Relaxed structures: CuGaI4

In CuGaI4 at 1.5 GPa, every Ga atom was replaced by Al or In. Each began in the structure of CuGaI4, and the atoms and the lattice relaxed at 1.5 GPa within its symmetry.

CuGaI4 (P2/m), at 1.5 GPa, relaxed in LDA (SIESTA):
{"group": "P2/m", "cell": {"a": 6.227, "b": 3.891, "c": 6.707, "beta": 90.66}, "sites": [["Cu", "1a", 0, 0, 0], ["Ga", "1f", 0, 0.5, 0.5], ["I", "2m", 0.2633, 0, 0.6729], ["I", "2n", 0.2515, 0.5, 0.1646]]}

CuAlI4 (P2/m), at 1.5 GPa, relaxed in r2SCAN+D3(BJ) (VASP):
{"group": "P2/m", "cell": {"a": 6.472, "b": 3.951, "c": 6.832, "beta": 90.1}, "sites": [["Al", "1f", 0, 0.5, 0.5], ["Cu", "1a", 0, 0, 0], ["I", "2m", 0.2476, 0, 0.3367], ["I", "2n", 0.2415, 0.5, 0.8233]]}

CuAlI4 (P2/m), at 1.5 GPa, relaxed in PBE+D3(BJ) (GPAW):
{"group": "P2/m", "cell": {"a": 6.388, "b": 3.937, "c": 6.818, "beta": 90.03}, "sites": [["Al", "1f", 0, 0.5, 0.5], ["Cu", "1a", 0, 0, 0], ["I", "2m", 0.2523, 0, 0.6638], ["I", "2n", 0.2467, 0.5, 0.1757]]}

CuInI4 (P2/m), at 1.5 GPa, relaxed in r2SCAN+D3(BJ) (VASP):
{"group": "P2/m", "cell": {"a": 6.542, "b": 4.084, "c": 7.012, "beta": 90.05}, "sites": [["Cu", "1a", 0, 0, 0], ["I", "2m", 0.2623, 0, 0.6763], ["I", "2n", 0.2442, 0.5, 0.1614], ["In", "1f", 0, 0.5, 0.5]]}

CuInI4 (P2/m), at 1.5 GPa, relaxed in PBE+D3(BJ) (GPAW):
{"group": "P2/m", "cell": {"a": 6.433, "b": 4.07, "c": 7.004, "beta": 90.34}, "sites": [["Cu", "1a", 0, 0, 0], ["I", "2m", 0.2691, 0, 0.6777], ["I", "2n", 0.2494, 0.5, 0.1592], ["In", "1f", 0, 0.5, 0.5]]}

CuInI4 (P2/m), at 1.5 GPa, relaxed in LDA (SIESTA):
{"group": "P2/m", "cell": {"a": 6.258, "b": 3.994, "c": 6.907, "beta": 90.24}, "sites": [["Cu", "1a", 0, 0, 0], ["I", "2m", 0.2745, 0, 0.6816], ["I", "2n", 0.2515, 0.5, 0.1535], ["In", "1f", 0, 0.5, 0.5]]}
